Ti3GeN (Cmcm)

The starting structure is a calculated one, made by putting other elements into a structure from the Materials Project or the Crystallography Open Database and relaxing it with the learned potential PET-OMat.

How was it computed?
Our DFT code relaxed the cell in r2SCAN, with our DFT code's soft PAW datasets, plane waves to 500 eV, Gaussian smearing of 0.1 eV. That geometry also served for the hybrid HISS+SOC (our DFT code). A copy was also relaxed with the hybrid HSE06 (our DFT code) and PBEsol (our DFT code).

Computing times, on virtual CPUs of a shared AMD EPYC server
Method | k-points | One run
r2SCAN (our DFT code) | 10×10×4 | 75 s on 1 CPU
r2SCAN (GPAW) | 10×10×4 | not given
PBEsol (our DFT code) | 10×10×4 | 60 s on 1 CPU
OFR2 (VASP) | 10×10×4 | not given
r2SCAN+SOC (our DFT code) | 10×10×4 | 93 s on 2 CPUs
HISS+SOC (our DFT code) | 10×10×4 | 4.9 min on 16 CPUs
HSE06 (our DFT code) | 10×10×4 | 56 s on 8 CPUs
One run is the wall time to compute the 10-atom cell from scratch, at fixed geometry with those k-points, plus any analysis of its bands, orbitals and charges, which differs between methods.

HSE06 tends to make a metal's bands too wide and its moments too large, so a GGA is often nearer to measurement. HISS+SOC tends to make a metal's bands too wide and its moments too large, so a GGA is often nearer to measurement. HISS is a doubly range-separated hybrid on PBE, with exact exchange only at middle range. The density of states is a broadened average over interpolated bands, and can be 20% or more from the value at the Fermi level itself.

What does the calculation predict?
Formation energy (eV/atom): r2SCAN gives −1.272, HSE06 gives −1.246, PBEsol gives −1.286
Volume per atom (Å³): r2SCAN gives 13.36, HSE06 gives 13.17, PBEsol gives 13.09
Bulk modulus (GPa): PBEsol gives 181
Density of states within 0.4 eV of E_F (states/eV per atom): r2SCAN gives 0.52, HSE06 gives 0.38, PBEsol gives 0.55, HISS+SOC gives 0.38
Shear modulus (GPa): PBEsol gives 106
Debye temperature from elasticity (K): PBEsol gives 598

It has no band gap in r2SCAN, and the states at the Fermi level are mainly Ti d. It has none in HISS+SOC or HSE06 either. The machine-learned potential SevenNet-0 disagrees on the shear modulus, giving 60 GPa.

What is known of its stability?
At 0 K, PBEsol finds no imaginary vibration at the zone centre.

Where are the atoms?
{"space_group": "Cmcm (No. 63)", "abc_angstrom": [3.17, 10.446, 8.068], "angles": [90, 90, 90], "sites": [["N", "4a", 0, 0, 0], ["Ti", "4c", 0, 0.0489, 0.75], ["Ti", "8f", 0, 0.6273, 0.0479], ["Ge", "4c", 0, 0.2538, 0.25]]}